Relaxed structures: CaAg4Zn2

In CaAg4Zn2, every Ag atom was replaced by Cu, Cd or In. Each began in the structure of CaAg4Zn2, and the atoms and the lattice relaxed within its symmetry.

CaAg4Zn2 (I4/mmm), relaxed in WC (Quantum ESPRESSO):
{"group": "I4/mmm", "cell": {"a": 6.903, "c": 5.224}, "sites": [["Ag", "8h", 0.1978, 0.1978, 0.5], ["Ca", "2a", 0, 0, 0], ["Zn", "4d", 0, 0.5, 0.25]]}

CaAg4Zn2 (I4/mmm), relaxed in N12 (VASP):
{"group": "I4/mmm", "cell": {"a": 6.962, "c": 5.283}, "sites": [["Ag", "8h", 0.1977, 0.1977, 0.5], ["Ca", "2a", 0, 0, 0], ["Zn", "4d", 0, 0.5, 0.25]]}

CaAg4Zn2 (I4/mmm), relaxed in r2SCAN+SOC (our DFT code):
{"group": "I4/mmm", "cell": {"a": 6.97, "c": 5.277}, "sites": [["Ag", "8h", 0.1974, 0.1974, 0.5], ["Ca", "2a", 0, 0, 0], ["Zn", "4d", 0, 0.5, 0.25]]}

CaAg4Zn2 (I4/mmm), relaxed in HISS (our DFT code):
{"group": "I4/mmm", "cell": {"a": 7.033, "c": 5.363}, "sites": [["Ag", "8h", 0.1979, 0.1979, 0.5], ["Ca", "2a", 0, 0, 0], ["Zn", "4d", 0, 0.5, 0.25]]}

CaAg4Zn2 (I4/mmm), relaxed in HSE06 (our DFT code):
{"group": "I4/mmm", "cell": {"a": 7.042, "c": 5.36}, "sites": [["Ag", "8h", 0.1975, 0.1975, 0.5], ["Ca", "2a", 0, 0, 0], ["Zn", "4d", 0, 0.5, 0.25]]}

CaCu4Zn2 (I4/mmm), relaxed in r2SCAN+SOC (our DFT code):
{"group": "I4/mmm", "cell": {"a": 6.404, "c": 4.979}, "sites": [["Ca", "2a", 0, 0, 0], ["Cu", "8h", 0.1901, 0.1901, 0.5], ["Zn", "4d", 0, 0.5, 0.25]]}

CaCu4Zn2 (I4/mmm), relaxed in HISS (our DFT code):
{"group": "I4/mmm", "cell": {"a": 6.499, "c": 5.064}, "sites": [["Ca", "2a", 0, 0, 0], ["Cu", "8h", 0.191, 0.191, 0.5], ["Zn", "4d", 0, 0.5, 0.25]]}

CaCu4Zn2 (I4/mmm), relaxed in HSE06 (our DFT code):
{"group": "I4/mmm", "cell": {"a": 6.515, "c": 5.067}, "sites": [["Ca", "2a", 0, 0, 0], ["Cu", "8h", 0.1904, 0.1904, 0.5], ["Zn", "4d", 0, 0.5, 0.25]]}

CaCd4Zn2 (I4/mmm), relaxed in PBEsol (our DFT code):
{"group": "I4/mmm", "cell": {"a": 7.256, "c": 5.342}, "sites": [["Ca", "2a", 0, 0, 0], ["Cd", "8h", 0.196, 0.196, 0.5], ["Zn", "4d", 0, 0.5, 0.25]]}

CaCd4Zn2 (I4/mmm), relaxed in WC (Quantum ESPRESSO):
{"group": "I4/mmm", "cell": {"a": 7.237, "c": 5.326}, "sites": [["Ca", "2a", 0, 0, 0], ["Cd", "8h", 0.1961, 0.1961, 0.5], ["Zn", "4d", 0, 0.5, 0.25]]}

CaCd4Zn2 (I4/mmm), relaxed in N12 (VASP):
{"group": "I4/mmm", "cell": {"a": 7.309, "c": 5.407}, "sites": [["Ca", "2a", 0, 0, 0], ["Cd", "8h", 0.1961, 0.1961, 0.5], ["Zn", "4d", 0, 0.5, 0.25]]}

CaCd4Zn2 (I4/mmm), relaxed in r2SCAN+SOC (our DFT code):
{"group": "I4/mmm", "cell": {"a": 7.324, "c": 5.386}, "sites": [["Ca", "2a", 0, 0, 0], ["Cd", "8h", 0.1957, 0.1957, 0.5], ["Zn", "4d", 0, 0.5, 0.25]]}

CaCd4Zn2 (I4/mmm), relaxed in HISS (our DFT code):
{"group": "I4/mmm", "cell": {"a": 7.353, "c": 5.469}, "sites": [["Ca", "2a", 0, 0, 0], ["Cd", "8h", 0.1954, 0.1954, 0.5], ["Zn", "4d", 0, 0.5, 0.25]]}

CaCd4Zn2 (I4/mmm), relaxed in HSE06 (our DFT code):
{"group": "I4/mmm", "cell": {"a": 7.387, "c": 5.48}, "sites": [["Ca", "2a", 0, 0, 0], ["Cd", "8h", 0.1955, 0.1955, 0.5], ["Zn", "4d", 0, 0.5, 0.25]]}

CaIn4Zn2 (I4/mmm), relaxed in PBEsol (our DFT code):
{"group": "I4/mmm", "cell": {"a": 7.961, "c": 5.045}, "sites": [["Ca", "2a", 0, 0, 0], ["In", "8h", 0.1911, 0.1911, 0.5], ["Zn", "4d", 0, 0.5, 0.25]]}

CaIn4Zn2 (I4/mmm), relaxed in N12 (VASP):
{"group": "I4/mmm", "cell": {"a": 7.884, "c": 5.146}, "sites": [["Ca", "2a", 0, 0, 0], ["In", "8h", 0.1922, 0.1922, 0.5], ["Zn", "4d", 0, 0.5, 0.25]]}

CaIn4Zn2 (I4/mmm), relaxed in r2SCAN+SOC (our DFT code):
{"group": "I4/mmm", "cell": {"a": 8.074, "c": 5.046}, "sites": [["Ca", "2a", 0, 0, 0], ["In", "8h", 0.1908, 0.1908, 0.5], ["Zn", "4d", 0, 0.5, 0.25]]}

CaIn4Zn2 (I4/mmm), relaxed in HISS (our DFT code):
{"group": "I4/mmm", "cell": {"a": 8.071, "c": 5.082}, "sites": [["Ca", "2a", 0, 0, 0], ["In", "8h", 0.1907, 0.1907, 0.5], ["Zn", "4d", 0, 0.5, 0.25]]}

CaIn4Zn2 (I4/mmm), relaxed in HSE06 (our DFT code):
{"group": "I4/mmm", "cell": {"a": 8.094, "c": 5.111}, "sites": [["Ca", "2a", 0, 0, 0], ["In", "8h", 0.1906, 0.1906, 0.5], ["Zn", "4d", 0, 0.5, 0.25]]}

CaCu4Zn2 (I4/mmm), held on the lattice of CaAg4Zn2, relaxed in r2SCAN (our DFT code):
{"group": "I4/mmm", "cell": {"a": 6.973, "c": 5.278}, "sites": [["Ca", "2a", 0, 0, 0], ["Cu", "8h", 0.1821, 0.1821, 0.5], ["Zn", "4d", 0, 0.5, 0.25]]}

CaCu4Zn2 (I4/mmm), held on the lattice of CaAg4Zn2, relaxed in PBEsol (our DFT code):
{"group": "I4/mmm", "cell": {"a": 6.908, "c": 5.232}, "sites": [["Ca", "2a", 0, 0, 0], ["Cu", "8h", 0.1837, 0.1837, 0.5], ["Zn", "4d", 0, 0.5, 0.25]]}

CaCu4Zn2 (I4/mmm), held on the lattice of CaAg4Zn2, relaxed in N12 (VASP):
{"group": "I4/mmm", "cell": {"a": 6.962, "c": 5.283}, "sites": [["Ca", "2a", 0, 0, 0], ["Cu", "8h", 0.1854, 0.1854, 0.5], ["Zn", "4d", 0, 0.5, 0.25]]}

CaCu4Zn2 (I4/mmm), held on the lattice of CaAg4Zn2, relaxed in r2SCAN+SOC (our DFT code):
{"group": "I4/mmm", "cell": {"a": 6.97, "c": 5.277}, "sites": [["Ca", "2a", 0, 0, 0], ["Cu", "8h", 0.1822, 0.1822, 0.5], ["Zn", "4d", 0, 0.5, 0.25]]}

CaCu4Zn2 (I4/mmm), held on the lattice of CaAg4Zn2, relaxed in HISS (our DFT code):
{"group": "I4/mmm", "cell": {"a": 7.033, "c": 5.363}, "sites": [["Ca", "2a", 0, 0, 0], ["Cu", "8h", 0.1845, 0.1845, 0.5], ["Zn", "4d", 0, 0.5, 0.25]]}

CaCu4Zn2 (I4/mmm), held on the lattice of CaAg4Zn2, relaxed in HSE06 (our DFT code):
{"group": "I4/mmm", "cell": {"a": 7.042, "c": 5.36}, "sites": [["Ca", "2a", 0, 0, 0], ["Cu", "8h", 0.184, 0.184, 0.5], ["Zn", "4d", 0, 0.5, 0.25]]}
